Relaxed structures: Li2RhGa

One point defect at a time was put into Li2RhGa: Li vacancy (next to 4 Ga and 4 Li); Li vacancy (next to 4 Li and 4 Rh); Ga vacancy. The perfect cell has 32 atoms. Its lattice was held, and the atoms relaxed.

A neutral Li vacancy (next to 4 Ga and 4 Li) in Li2RhGa (F-43m), 32-atom cell, relaxed in PBEsol (GPAW):
{"group": "F-43m", "cell": {"a": 11.895}, "sites": [["Ga", "16e", 0.1238, 0.1238, 0.1238], ["Ga", "16e", 0.1296, 0.1296, 0.6296], ["Li", "4c", 0.25, 0.25, 0.25], ["Li", "16e", 0.1232, 0.1232, 0.3768], ["Li", "16e", 0.1337, 0.1337, 0.8663], ["Li", "24f", 0, 0, 0.2499], ["Rh", "4a", 0, 0, 0], ["Rh", "4b", 0, 0, 0.5], ["Rh", "24g", 0.0051, 0.25, 0.25]]}

A neutral Li vacancy (next to 4 Li and 4 Rh) in Li2RhGa (F-43m), 32-atom cell, relaxed in PBEsol (GPAW):
{"group": "F-43m", "cell": {"a": 11.895}, "sites": [["Ga", "4c", 0.25, 0.25, 0.25], ["Ga", "4d", 0.25, 0.25, 0.75], ["Ga", "24f", 0, 0, 0.2525], ["Li", "4b", 0, 0, 0.5], ["Li", "16e", 0.1191, 0.1191, 0.8809], ["Li", "16e", 0.1264, 0.1264, 0.3736], ["Li", "24g", 0.0012, 0.25, 0.25], ["Rh", "16e", 0.1205, 0.1205, 0.1205], ["Rh", "16e", 0.125, 0.125, 0.625]]}

A neutral Ga vacancy in Li2RhGa (F-43m), 32-atom cell, relaxed in PBEsol (GPAW):
{"group": "F-43m", "cell": {"a": 11.895}, "sites": [["Ga", "4c", 0.25, 0.25, 0.25], ["Ga", "24f", 0, 0, 0.2469], ["Li", "4a", 0, 0, 0], ["Li", "4b", 0, 0, 0.5], ["Li", "16e", 0.1239, 0.1239, 0.3761], ["Li", "16e", 0.1449, 0.1449, 0.8551], ["Li", "24g", 0.0044, 0.25, 0.25], ["Rh", "16e", 0.1188, 0.1188, 0.6188], ["Rh", "16e", 0.1243, 0.1243, 0.1243]]}
